Relaxed structures: HfTa3C3Si

In HfTa3C3Si, every Ta atom was replaced by Al, Ti, V or Nb. Each began in the structure of HfTa3C3Si, and the atoms and the lattice relaxed within its symmetry.

HfTa3C3Si (R3m), unstable to distortion according to a learned potential, relaxed in HSE06:
{"group": "R3m", "cell": {"a": 3.143, "c": 35.948}, "sites": [["C", "3a", 0, 0, 0.1228], ["C", "3a", 0, 0, 0.3845], ["C", "3a", 0, 0, 0.867], ["Hf", "3a", 0, 0, 0.4947], ["Si", "3a", 0, 0, 0.6251], ["Ta", "3a", 0, 0, 0.0188], ["Ta", "3a", 0, 0, 0.2335], ["Ta", "3a", 0, 0, 0.7537]]}

HfAl3C3Si (R3m), unstable to distortion according to a learned potential, relaxed in PBEsol:
{"group": "R3m", "cell": {"a": 3.151, "c": 33.757}, "sites": [["Al", "3a", 0, 0, 0.0234], ["Al", "3a", 0, 0, 0.2301], ["Al", "3a", 0, 0, 0.7538], ["C", "3a", 0, 0, 0.1221], ["C", "3a", 0, 0, 0.3827], ["C", "3a", 0, 0, 0.8688], ["Hf", "3a", 0, 0, 0.4928], ["Si", "3a", 0, 0, 0.6263]]}

HfAl3C3Si (R3m), unstable to distortion according to a learned potential, relaxed in HSE06:
{"group": "R3m", "cell": {"a": 3.166, "c": 33.832}, "sites": [["Al", "3a", 0, 0, 0.2462], ["Al", "3a", 0, 0, 0.7707], ["Al", "3a", 0, 0, 0.9753], ["C", "3a", 0, 0, 0.1309], ["C", "3a", 0, 0, 0.6176], ["C", "3a", 0, 0, 0.8781], ["Hf", "3a", 0, 0, 0.5078], ["Si", "3a", 0, 0, 0.3734]]}

HfTi3C3Si (R3m), unstable to distortion according to a learned potential, relaxed in PBEsol:
{"group": "R3m", "cell": {"a": 3.117, "c": 34.274}, "sites": [["C", "3a", 0, 0, 0.1306], ["C", "3a", 0, 0, 0.6174], ["C", "3a", 0, 0, 0.8783], ["Hf", "3a", 0, 0, 0.5061], ["Si", "3a", 0, 0, 0.3739], ["Ti", "3a", 0, 0, 0.246], ["Ti", "3a", 0, 0, 0.766], ["Ti", "3a", 0, 0, 0.9817]]}

HfTi3C3Si (R3m), unstable to distortion according to a learned potential, relaxed in HSE06:
{"group": "R3m", "cell": {"a": 3.127, "c": 34.356}, "sites": [["C", "3a", 0, 0, 0.1215], ["C", "3a", 0, 0, 0.3822], ["C", "3a", 0, 0, 0.8699], ["Hf", "3a", 0, 0, 0.494], ["Si", "3a", 0, 0, 0.6261], ["Ti", "3a", 0, 0, 0.018], ["Ti", "3a", 0, 0, 0.2343], ["Ti", "3a", 0, 0, 0.7539]]}

HfV3C3Si (R3m), unstable to distortion according to a learned potential, relaxed in PBEsol:
{"group": "R3m", "cell": {"a": 2.991, "c": 33.949}, "sites": [["C", "3a", 0, 0, 0.1192], ["C", "3a", 0, 0, 0.3829], ["C", "3a", 0, 0, 0.8703], ["Hf", "3a", 0, 0, 0.4941], ["Si", "3a", 0, 0, 0.6266], ["V", "3a", 0, 0, 0.0204], ["V", "3a", 0, 0, 0.2346], ["V", "3a", 0, 0, 0.752]]}

HfV3C3Si (R3m), unstable to distortion according to a learned potential, relaxed in HSE06:
{"group": "R3m", "cell": {"a": 2.99, "c": 34.02}, "sites": [["C", "3a", 0, 0, 0.1189], ["C", "3a", 0, 0, 0.3827], ["C", "3a", 0, 0, 0.8707], ["Hf", "3a", 0, 0, 0.4939], ["Si", "3a", 0, 0, 0.6266], ["V", "3a", 0, 0, 0.0207], ["V", "3a", 0, 0, 0.2346], ["V", "3a", 0, 0, 0.752]]}

HfNb3C3Si (R3m), unstable to distortion according to a learned potential, relaxed in PBEsol:
{"group": "R3m", "cell": {"a": 3.143, "c": 35.821}, "sites": [["C", "3a", 0, 0, 0.1334], ["C", "3a", 0, 0, 0.6158], ["C", "3a", 0, 0, 0.8768], ["Hf", "3a", 0, 0, 0.5052], ["Nb", "3a", 0, 0, 0.2464], ["Nb", "3a", 0, 0, 0.7663], ["Nb", "3a", 0, 0, 0.9813], ["Si", "3a", 0, 0, 0.3748]]}

HfNb3C3Si (R3m), unstable to distortion according to a learned potential, relaxed in HSE06:
{"group": "R3m", "cell": {"a": 3.151, "c": 35.904}, "sites": [["C", "3a", 0, 0, 0.123], ["C", "3a", 0, 0, 0.3842], ["C", "3a", 0, 0, 0.8667], ["Hf", "3a", 0, 0, 0.4947], ["Nb", "3a", 0, 0, 0.0191], ["Nb", "3a", 0, 0, 0.2338], ["Nb", "3a", 0, 0, 0.7534], ["Si", "3a", 0, 0, 0.625]]}

HfV3C3Si (R3m), held on the lattice of HfTa3C3Si, relaxed in r2SCAN:
{"group": "R3m", "cell": {"a": 3.159, "c": 35.792}, "sites": [["C", "3a", 0, 0, 0.1202], ["C", "3a", 0, 0, 0.3841], ["C", "3a", 0, 0, 0.8686], ["Hf", "3a", 0, 0, 0.4924], ["Si", "3a", 0, 0, 0.6246], ["V", "3a", 0, 0, 0.0254], ["V", "3a", 0, 0, 0.2302], ["V", "3a", 0, 0, 0.7545]]}

HfV3C3Si (R3m), held on the lattice of HfTa3C3Si, relaxed in PBEsol:
{"group": "R3m", "cell": {"a": 3.137, "c": 35.718}, "sites": [["C", "3a", 0, 0, 0.1199], ["C", "3a", 0, 0, 0.3846], ["C", "3a", 0, 0, 0.8684], ["Hf", "3a", 0, 0, 0.4923], ["Si", "3a", 0, 0, 0.6249], ["V", "3a", 0, 0, 0.0255], ["V", "3a", 0, 0, 0.23], ["V", "3a", 0, 0, 0.7543]]}

HfV3C3Si (R3m), held on the lattice of HfTa3C3Si, relaxed in HSE06:
{"group": "R3m", "cell": {"a": 3.143, "c": 35.949}, "sites": [["C", "3a", 0, 0, 0.1198], ["C", "3a", 0, 0, 0.3844], ["C", "3a", 0, 0, 0.8688], ["Hf", "3a", 0, 0, 0.4919], ["Si", "3a", 0, 0, 0.6243], ["V", "3a", 0, 0, 0.0262], ["V", "3a", 0, 0, 0.2299], ["V", "3a", 0, 0, 0.7547]]}
